Relaxed structures: TiNbCN

One point defect at a time was put into TiNbCN: C vacancy; N vacancy; C interstitial. The perfect cell has 28 atoms. Its lattice was held, and the atoms relaxed.

A neutral C interstitial in TiNbCN (R3m), 28-atom cell, relaxed in PBEsol (VASP):
29
Lattice="4.5899 -0.8833 -5.0366 1.53 -4.4166 5.0366 -3.0599 -3.5333 -5.0366" pbc="T T T"
C 1.536 -4.406 -6.281
Nb 1.49 -6.184 -5.127
Nb 3.032 -3.494 -5.096
Nb 0.041 -3.516 -4.71
N 1.487 -7.958 -3.953
N 3.01 -5.293 -3.766
N 4.562 -2.622 -3.775
N -0.065 -5.282 -3.707
N -1.59 -2.61 -3.728
N 1.569 -2.584 -3.679
Ti -0.296 -6.939 -2.694
Ti 3.079 -1.745 -2.563
Ti 3.074 -7.091 -2.549
Ti -1.598 -4.369 -2.481
Ti 1.523 -4.424 -2.474
Ti 4.498 -4.399 -2.518
Ti -0.015 -1.747 -2.486
C 1.222 -7.765 -1.655
C 4.546 -6.16 -1.36
C 3.02 -3.508 -1.356
C 1.412 -6.341 -1.335
C -1.618 -6.151 -1.349
C -0.034 -3.508 -1.343
C 1.611 -0.693 -1.334
Nb 3.002 -5.284 -0.111
Nb 6.062 -5.297 -0.112
Nb -0.054 -5.244 -0.057
Nb 1.491 -2.612 -0.098
N 1.43 -4.391 1.225
